Relaxed structures: Nb2TiRe

Biaxial strain was applied to Nb2TiRe in the (001) plane. Positive strain is tensile. Indices refer to the conventional cell of the ordered crystal (P2/m). The atoms and the rest of the lattice relaxed, so that the only stress is the imposed one.

Nb2TiRe (P2/m), -2.4% biaxial strain in the (001) plane, relaxed in PBEsol:
{"group": "P2/m", "cell": {"a": 2.74, "b": 4.407, "c": 5.356, "beta": 100.71}, "sites": [["Nb", "2m", 0.2386, 0, 0.2538], ["Re", "1f", 0, 0.5, 0.5], ["Ti", "1e", 0.5, 0.5, 0]]}

Nb2TiRe (P2/m), -1.2% biaxial strain in the (001) plane, relaxed in PBEsol:
{"group": "P2/m", "cell": {"a": 2.773, "b": 4.461, "c": 5.282, "beta": 101.38}, "sites": [["Nb", "2m", 0.2371, 0, 0.2538], ["Re", "1f", 0, 0.5, 0.5], ["Ti", "1e", 0.5, 0.5, 0]]}

Nb2TiRe (P2/m), +1.2% biaxial strain in the (001) plane, relaxed in PBEsol:
{"group": "P2/m", "cell": {"a": 2.841, "b": 4.57, "c": 5.165, "beta": 102.02}, "sites": [["Nb", "2m", 0.2356, 0, 0.2537], ["Re", "1f", 0, 0.5, 0.5], ["Ti", "1e", 0.5, 0.5, 0]]}

Nb2TiRe (P2/m), +2.4% biaxial strain in the (001) plane, relaxed in PBEsol:
{"group": "P2/m", "cell": {"a": 2.874, "b": 4.624, "c": 5.116, "beta": 102.3}, "sites": [["Nb", "2m", 0.2347, 0, 0.2539], ["Re", "1f", 0, 0.5, 0.5], ["Ti", "1e", 0.5, 0.5, 0]]}

Nb2TiRe (P2/m), +2.4% biaxial strain in the (001) plane, other dimensions held, relaxed in PBEsol:
{"group": "P2/m", "cell": {"a": 2.874, "b": 4.624, "c": 5.224, "beta": 102.05}, "sites": [["Nb", "2m", 0.2333, 0, 0.2546], ["Re", "1f", 0, 0.5, 0.5], ["Ti", "1e", 0.5, 0.5, 0]]}
